Relaxed structures: C6H5BrN2

Hydrostatic pressure was applied to C6H5BrN2. The atoms and the lattice relaxed at each pressure.

C6H5BrN2 (P-1), relaxed in HSE06+D3 (VASP):
{"group": "P-1", "cell": {"a": 6.482, "b": 7.751, "c": 8.178, "alpha": 64.75, "beta": 72.08, "gamma": 75.48}, "sites": [["Br", "2i", 0.1686, 0.3319, 0.8034], ["C", "2i", 0.2525, 0.8579, 0.7782], ["C", "2i", 0.2841, 0.8247, 0.4883], ["C", "2i", 0.3286, 0.332, 0.21], ["C", "2i", 0.3466, 0.828, 0.92], ["C", "2i", 0.3745, 0.7885, 0.6408], ["C", "2i", 0.4133, 0.3093, 0.3535], ["H", "2i", 0.0891, 0.9354, 0.775], ["H", "2i", 0.1656, 0.4062, 0.1939], ["H", "2i", 0.263, 0.8752, 0.0333], ["H", "2i", 0.3168, 0.3621, 0.4613], ["H", "2i", 0.3745, 0.2831, 0.974], ["N", "2i", 0.2126, 0.8639, 0.362], ["N", "2i", 0.4502, 0.264, 0.0792]]}

C6H5BrN2 (P-1), at 1 GPa, relaxed in HSE06+D3 (VASP):
{"group": "P-1", "cell": {"a": 6.296, "b": 7.479, "c": 8.073, "alpha": 64.73, "beta": 71.78, "gamma": 77.03}, "sites": [["Br", "2i", 0.1654, 0.3355, 0.7976], ["C", "2i", 0.2468, 0.86, 0.778], ["C", "2i", 0.2847, 0.8188, 0.4874], ["C", "2i", 0.327, 0.3286, 0.2058], ["C", "2i", 0.339, 0.8336, 0.9222], ["C", "2i", 0.3739, 0.7864, 0.6415], ["C", "2i", 0.4098, 0.3106, 0.3508], ["H", "2i", 0.0811, 0.938, 0.7725], ["H", "2i", 0.1614, 0.4021, 0.188], ["H", "2i", 0.2509, 0.8824, 0.0363], ["H", "2i", 0.3091, 0.3664, 0.4582], ["H", "2i", 0.3802, 0.2764, 0.9676], ["N", "2i", 0.2139, 0.857, 0.3592], ["N", "2i", 0.4544, 0.258, 0.0749]]}

C6H5BrN2 (P-1), at 1 GPa, relaxed in rVV10 (our DFT code):
{"group": "P-1", "cell": {"a": 6.135, "b": 7.419, "c": 7.988, "alpha": 65.03, "beta": 72.79, "gamma": 78.11}, "sites": [["Br", "2i", 0.1547, 0.3527, 0.7729], ["C", "2i", 0.2372, 0.8699, 0.7725], ["C", "2i", 0.3038, 0.8156, 0.4804], ["C", "2i", 0.3133, 0.8497, 0.9276], ["C", "2i", 0.336, 0.3231, 0.1749], ["C", "2i", 0.3788, 0.7873, 0.6443], ["C", "2i", 0.4035, 0.3113, 0.3294], ["H", "2i", 0.0714, 0.9501, 0.7522], ["H", "2i", 0.1714, 0.3967, 0.1431], ["H", "2i", 0.2143, 0.9049, 0.036], ["H", "2i", 0.2907, 0.3742, 0.4293], ["H", "2i", 0.4146, 0.2621, 0.9359], ["N", "2i", 0.2425, 0.8569, 0.3429], ["N", "2i", 0.4787, 0.2451, 0.0511]]}

C6H5BrN2 (P-1), at 1 GPa, relaxed in r2SCAN+D3(BJ) (our DFT code):
{"group": "P-1", "cell": {"a": 6.118, "b": 7.43, "c": 7.966, "alpha": 64.97, "beta": 72.62, "gamma": 78.2}, "sites": [["Br", "2i", 0.1563, 0.3504, 0.7769], ["C", "2i", 0.242, 0.8701, 0.7728], ["C", "2i", 0.3065, 0.8162, 0.482], ["C", "2i", 0.3185, 0.8492, 0.9271], ["C", "2i", 0.3345, 0.3239, 0.1748], ["C", "2i", 0.3823, 0.7877, 0.645], ["C", "2i", 0.4017, 0.3116, 0.329], ["H", "2i", 0.0773, 0.9506, 0.7528], ["H", "2i", 0.1712, 0.3979, 0.1427], ["H", "2i", 0.2203, 0.9046, 0.0349], ["H", "2i", 0.2903, 0.3747, 0.4284], ["H", "2i", 0.4105, 0.2633, 0.9375], ["N", "2i", 0.2442, 0.8554, 0.3464], ["N", "2i", 0.4754, 0.2459, 0.052]]}

C6H5BrN2 (P-1), at 1 GPa, relaxed in r2SCAN+D4 (our DFT code):
{"group": "P-1", "cell": {"a": 6.152, "b": 7.465, "c": 7.997, "alpha": 64.74, "beta": 72.38, "gamma": 78.09}, "sites": [["Br", "2i", 0.1587, 0.3471, 0.7808], ["C", "2i", 0.2435, 0.869, 0.7738], ["C", "2i", 0.3028, 0.8174, 0.4836], ["C", "2i", 0.3229, 0.8469, 0.9263], ["C", "2i", 0.3333, 0.3247, 0.1797], ["C", "2i", 0.381, 0.788, 0.6448], ["C", "2i", 0.4034, 0.3113, 0.3321], ["H", "2i", 0.0791, 0.9492, 0.7562], ["H", "2i", 0.1699, 0.3987, 0.15], ["H", "2i", 0.2268, 0.9011, 0.035], ["H", "2i", 0.2945, 0.3734, 0.4326], ["H", "2i", 0.4042, 0.2656, 0.9427], ["N", "2i", 0.2387, 0.8565, 0.3495], ["N", "2i", 0.4713, 0.2479, 0.0557]]}

C6H5BrN2 (P-1), at 2 GPa, relaxed in HSE06+D3 (VASP):
{"group": "P-1", "cell": {"a": 6.063, "b": 7.397, "c": 7.957, "alpha": 64.72, "beta": 72.1, "gamma": 78.33}, "sites": [["Br", "2i", 0.16, 0.3474, 0.7774], ["C", "2i", 0.2419, 0.8672, 0.7779], ["C", "2i", 0.2937, 0.8164, 0.4873], ["C", "2i", 0.3267, 0.8449, 0.9285], ["C", "2i", 0.3281, 0.3257, 0.184], ["C", "2i", 0.3776, 0.7866, 0.6471], ["C", "2i", 0.4033, 0.3122, 0.3346], ["H", "2i", 0.0749, 0.9478, 0.7629], ["H", "2i", 0.1614, 0.4004, 0.1577], ["H", "2i", 0.232, 0.8984, 0.0394], ["H", "2i", 0.2953, 0.3738, 0.4373], ["H", "2i", 0.3948, 0.2681, 0.9454], ["N", "2i", 0.2252, 0.8569, 0.3544], ["N", "2i", 0.4646, 0.2495, 0.0579]]}

C6H5BrN2 (P-1), at 2 GPa, relaxed in rVV10 (our DFT code):
{"group": "P-1", "cell": {"a": 5.893, "b": 7.346, "c": 7.897, "alpha": 65.68, "beta": 72.91, "gamma": 79.46}, "sites": [["Br", "2i", 0.1507, 0.3637, 0.7582], ["C", "2i", 0.2326, 0.8772, 0.7707], ["C", "2i", 0.3024, 0.8599, 0.9304], ["C", "2i", 0.3104, 0.8129, 0.4802], ["C", "2i", 0.3373, 0.3212, 0.1593], ["C", "2i", 0.3812, 0.7877, 0.6476], ["C", "2i", 0.3984, 0.3127, 0.3179], ["H", "2i", 0.0661, 0.9604, 0.7427], ["H", "2i", 0.172, 0.3965, 0.1205], ["H", "2i", 0.1988, 0.9215, 0.0349], ["H", "2i", 0.2792, 0.3806, 0.4139], ["H", "2i", 0.4296, 0.2553, 0.9197], ["N", "2i", 0.251, 0.855, 0.3398], ["N", "2i", 0.4879, 0.238, 0.0396]]}

C6H5BrN2 (P-1), at 2 GPa, relaxed in r2SCAN+D3(BJ) (our DFT code):
{"group": "P-1", "cell": {"a": 5.87, "b": 7.346, "c": 7.858, "alpha": 65.61, "beta": 72.73, "gamma": 79.38}, "sites": [["Br", "2i", 0.1515, 0.3623, 0.7609], ["C", "2i", 0.2355, 0.8783, 0.7713], ["C", "2i", 0.3056, 0.8609, 0.9305], ["C", "2i", 0.3121, 0.8134, 0.482], ["C", "2i", 0.3372, 0.3217, 0.1579], ["C", "2i", 0.3834, 0.7882, 0.6489], ["C", "2i", 0.3977, 0.3133, 0.3164], ["H", "2i", 0.07, 0.9619, 0.7431], ["H", "2i", 0.1731, 0.3976, 0.1183], ["H", "2i", 0.2023, 0.9228, 0.0345], ["H", "2i", 0.2796, 0.3821, 0.4116], ["H", "2i", 0.4275, 0.2553, 0.9201], ["N", "2i", 0.2526, 0.8534, 0.3427], ["N", "2i", 0.4864, 0.2376, 0.0394]]}

C6H5BrN2 (P-1), at 2 GPa, relaxed in r2SCAN+D4 (our DFT code):
{"group": "P-1", "cell": {"a": 5.89, "b": 7.38, "c": 7.875, "alpha": 65.41, "beta": 72.59, "gamma": 79.24}, "sites": [["Br", "2i", 0.153, 0.3608, 0.7623], ["C", "2i", 0.2365, 0.8777, 0.7723], ["C", "2i", 0.308, 0.8597, 0.9307], ["C", "2i", 0.3106, 0.8143, 0.4832], ["C", "2i", 0.3365, 0.3221, 0.1596], ["C", "2i", 0.383, 0.7886, 0.6494], ["C", "2i", 0.3984, 0.3131, 0.3172], ["H", "2i", 0.0711, 0.9612, 0.7452], ["H", "2i", 0.1723, 0.398, 0.1211], ["H", "2i", 0.2055, 0.9208, 0.0351], ["H", "2i", 0.2815, 0.3813, 0.4129], ["H", "2i", 0.4237, 0.2566, 0.922], ["N", "2i", 0.2503, 0.8542, 0.3446], ["N", "2i", 0.4842, 0.2386, 0.0405]]}

C6H5BrN2 (P-1), at 4 GPa, relaxed in HSE06+D3 (VASP):
{"group": "P-1", "cell": {"a": 5.706, "b": 7.299, "c": 7.804, "alpha": 65.3, "beta": 71.77, "gamma": 79.97}, "sites": [["Br", "2i", 0.1554, 0.3639, 0.7547], ["C", "2i", 0.2345, 0.8788, 0.7761], ["C", "2i", 0.3046, 0.8126, 0.4872], ["C", "2i", 0.3083, 0.8612, 0.9345], ["C", "2i", 0.3299, 0.3226, 0.1583], ["C", "2i", 0.3824, 0.7873, 0.6528], ["C", "2i", 0.3938, 0.3144, 0.3159], ["H", "2i", 0.0661, 0.9638, 0.7487], ["H", "2i", 0.162, 0.3999, 0.1211], ["H", "2i", 0.2052, 0.9238, 0.04], ["H", "2i", 0.2751, 0.384, 0.4128], ["H", "2i", 0.4184, 0.2569, 0.9188], ["N", "2i", 0.2373, 0.8552, 0.3501], ["N", "2i", 0.4798, 0.2375, 0.0383]]}

C6H5BrN2 (P-1), at 4 GPa, relaxed in rVV10 (our DFT code):
{"group": "P-1", "cell": {"a": 5.61, "b": 7.281, "c": 7.8, "alpha": 66.03, "beta": 71.8, "gamma": 80.95}, "sites": [["Br", "2i", 0.1511, 0.3713, 0.7452], ["C", "2i", 0.2277, 0.8834, 0.7746], ["C", "2i", 0.2948, 0.8689, 0.9367], ["C", "2i", 0.3099, 0.8097, 0.4861], ["C", "2i", 0.3349, 0.3196, 0.1477], ["C", "2i", 0.3816, 0.7874, 0.6542], ["C", "2i", 0.3932, 0.3143, 0.3081], ["H", "2i", 0.0597, 0.9694, 0.7419], ["H", "2i", 0.1675, 0.3968, 0.1054], ["H", "2i", 0.1889, 0.9373, 0.0383], ["H", "2i", 0.2691, 0.3869, 0.4023], ["H", "2i", 0.4381, 0.2495, 0.9061], ["N", "2i", 0.2476, 0.8546, 0.3451], ["N", "2i", 0.4921, 0.2313, 0.0294]]}

C6H5BrN2 (P-1), at 4 GPa, relaxed in r2SCAN+D4 (our DFT code):
{"group": "P-1", "cell": {"a": 5.606, "b": 7.279, "c": 7.772, "alpha": 65.77, "beta": 71.63, "gamma": 80.72}, "sites": [["Br", "2i", 0.1534, 0.3688, 0.749], ["C", "2i", 0.2305, 0.884, 0.7747], ["C", "2i", 0.2987, 0.8691, 0.9359], ["C", "2i", 0.3102, 0.8109, 0.4874], ["C", "2i", 0.3348, 0.3199, 0.1483], ["C", "2i", 0.3831, 0.7885, 0.6546], ["C", "2i", 0.3933, 0.3144, 0.3083], ["H", "2i", 0.0634, 0.9703, 0.7424], ["H", "2i", 0.1685, 0.3975, 0.1059], ["H", "2i", 0.193, 0.9368, 0.0375], ["H", "2i", 0.2707, 0.3871, 0.4021], ["H", "2i", 0.4346, 0.2505, 0.9083], ["N", "2i", 0.2472, 0.8528, 0.3479], ["N", "2i", 0.4901, 0.2317, 0.0307]]}
